Relaxed structures: Sn2GeSiO8

Biaxial strain was applied to Sn2GeSiO8 in the (010) plane. Positive strain is tensile. Indices refer to the conventional cell of the ordered crystal (Cmmm). The atoms and the rest of the lattice relaxed, so that the only stress is the imposed one.

Sn2GeSiO8 (Cmmm), -0.5% biaxial strain in the (010) plane, relaxed in PBEsol (VASP):
{"group": "Cmmm", "cell": {"a": 6.33, "b": 6.499, "c": 5.991}, "sites": [["Ge", "2b", 0, 0.5, 0], ["O", "4g", 0.2083, 0, 0], ["O", "4h", 0.2192, 0, 0.5], ["O", "8n", 0, 0.3201, 0.2619], ["Si", "2c", 0, 0.5, 0.5], ["Sn", "4k", 0, 0, 0.2545]]}

Sn2GeSiO8 (Cmmm), -1% biaxial strain in the (010) plane, relaxed in PBEsol (VASP):
{"group": "Cmmm", "cell": {"a": 6.299, "b": 6.507, "c": 5.961}, "sites": [["Ge", "2b", 0, 0.5, 0], ["O", "4g", 0.2084, 0, 0], ["O", "4h", 0.2194, 0, 0.5], ["O", "8n", 0, 0.3199, 0.2618], ["Si", "2c", 0, 0.5, 0.5], ["Sn", "4k", 0, 0, 0.2545]]}

Sn2GeSiO8 (Cmmm), -1.5% biaxial strain in the (010) plane, relaxed in PBEsol (VASP):
{"group": "Cmmm", "cell": {"a": 6.267, "b": 6.516, "c": 5.931}, "sites": [["Ge", "2b", 0, 0.5, 0], ["O", "4g", 0.2086, 0, 0], ["O", "4h", 0.2196, 0, 0.5], ["O", "8n", 0, 0.3198, 0.2617], ["Si", "2c", 0, 0.5, 0.5], ["Sn", "4k", 0, 0, 0.2544]]}

Sn2GeSiO8 (Cmmm), -1.5% biaxial strain in the (010) plane, other dimensions held, relaxed in PBEsol (VASP):
{"group": "Cmmm", "cell": {"a": 6.267, "b": 6.491, "c": 5.931}, "sites": [["Ge", "2b", 0, 0.5, 0], ["O", "4g", 0.2087, 0, 0], ["O", "4h", 0.2197, 0, 0.5], ["O", "8n", 0, 0.3197, 0.2617], ["Si", "2c", 0, 0.5, 0.5], ["Sn", "4k", 0, 0, 0.2545]]}
